Relaxed structures: Fe2SbPSe6

Biaxial strain was applied to a sheet of Fe2SbPSe6 in its plane. Positive strain is tensile. Only the atoms relaxed in the strained cells.

A sheet of Fe2SbPSe6, spin-polarized, relaxed in PBEsol:
10
Lattice="6.2181 0 0 -3.1091 5.3851 0 0 0 16.5812" pbc="T T F"
Se 2.039 0.059 6.681
Se 5.148 1.736 6.681
Se 2.141 3.59 6.681
P 0 3.59 7.414
Fe 0 0 8.023
Fe 3.109 1.795 8.023
Se 4.439 0.508 9.426
Se 1.33 1.287 9.426
Se 3.558 3.59 9.426
Sb 0 3.59 10.019

A sheet of Fe2SbPSe6, +1.5% biaxial strain in its plane, spin-polarized, relaxed in PBEsol:
10
Lattice="6.3115 0 0 -3.1558 5.4659 0 0 0 16.5812" pbc="T T F"
Se 2.07 0.058 6.703
Se 5.226 1.764 6.703
Se 2.171 3.644 6.703
P 0 3.644 7.395
Fe 0 0 8.04
Fe 3.156 1.822 8.04
Se 4.498 0.502 9.412
Se 1.342 1.32 9.412
Se 3.628 3.644 9.412
Sb 0 3.644 9.979

A sheet of Fe2SbPSe6, +3% biaxial strain in its plane, spin-polarized, relaxed in PBEsol:
10
Lattice="6.4048 0 0 -3.2024 5.5467 0 0 0 16.5812" pbc="T T F"
Se 2.103 0.055 6.723
Se 5.306 1.794 6.723
Se 2.198 3.698 6.723
P 0 3.698 7.378
Fe 0 0 8.059
Fe 3.202 1.849 8.059
Se 4.556 0.496 9.396
Se 1.354 1.353 9.396
Se 3.698 3.698 9.396
Sb 0 3.698 9.946

A sheet of Fe2SbPSe6, +6% biaxial strain in its plane, spin-polarized, relaxed in PBEsol:
10
Lattice="6.5913 0 0 -3.2957 5.7083 0 0 0 16.5812" pbc="T T F"
Se 2.159 0.066 6.776
Se 5.455 1.837 6.776
Se 2.273 3.806 6.776
P 0 3.806 7.322
Fe 0 0 8.086
Fe 3.296 1.903 8.086
Se 4.674 0.484 9.37
Se 1.378 1.419 9.37
Se 3.835 3.806 9.37
Sb 0 3.806 9.866
